Crystal record: InGa2Zn (R-3m)

This crystal was modelled from InGa2Al (R-3m) by replacing Al by Zn.

Method
Structure relaxed by r2SCAN in our DFT code. Relaxed separately: the hybrid HSE06 (our DFT code).

Computing times, on virtual CPUs of a shared AMD EPYC server
Method | k-points | One run
r2SCAN (our DFT code) | 14×14×14 | 88 s on 1 CPU
r2SCAN+SOC (our DFT code) | 14×14×14 | 84 s on 2 CPUs
mBEEF (VASP) | 14×14×14 | not given
HSE06 (our DFT code) | 11×11×11 | 50 s on 8 CPUs
One run is the wall time to compute the 4-atom cell from scratch, at fixed geometry with those k-points, plus any analysis of its bands, orbitals and charges, which differs between methods.

The cell's proportions changed by 25% as it relaxed. A machine-learned potential finds that this structure, once disturbed, distorts and gains at least 32 meV per atom. The plasma energy is the unscreened one, from the bands' slopes on the Fermi surface, which was sampled on a fine grid of its own, and not on the k-mesh. It is not the plasmon's energy, which is shifted by transitions between bands. Among metals that have been measured, Drude fits to optical data mostly come within 10% of such values for simple and noble metals. They are up to about 40% lower for transition metals and their compounds, and lower still for strongly correlated ones. The mean over directions is a root mean square. The product ρλ of resistivity and mean free path follows from the Fermi surface alone, which was sampled on a fine grid of its own, and not on the k-mesh. It assumes one mean free path λ for all electrons, and gives neither ρ nor λ by itself. The smaller it is, the less resistivity a thin film's or wire's surfaces add. As a guide to real films it is rough: among metals that have been measured, fits to resistivity against thickness match it for some, and are larger for most, at times tenfold. The mean over directions is a harmonic one. HSE06 tends to make a metal's bands too wide and its moments too large, so a GGA is often nearer to measurement.

Structure
data_InGa2Zn
_symmetry_space_group_name_H-M 'R-3m'
_symmetry_Int_Tables_number 166
_cell_length_a 3.353
_cell_length_b 3.353
_cell_length_c 24.183
_cell_angle_alpha 90
_cell_angle_beta 90
_cell_angle_gamma 120
loop_
_atom_site_label
_atom_site_fract_x
_atom_site_fract_y
_atom_site_fract_z
Zn1 0 0 0.5
Ga1 0 0 0.2415
In1 0 0 0

Properties
Property | r2SCAN | HSE06
Formation energy (eV/atom) | 0.114 | 0.092
Volume per atom (Å³) | 19.62 | 20.11
Drude plasma energy (mean over directions), in eV | 10.17 | n/a
Resistivity times mean free path, ρλ (mean over directions), in 10⁻¹⁶ Ω m² | 7.50 | n/a

It has no band gap in r2SCAN. It has none in HSE06 either.

Stability
At 0 K, PBEsol in our DFT code finds no imaginary vibration at the zone centre, though the machine-learned potential PET-MAD-S 1.6 finds it unstable, with imaginary vibration in a supercell of 64 atoms (down to 59i cm⁻¹). In r2SCAN it is unstable against its elements.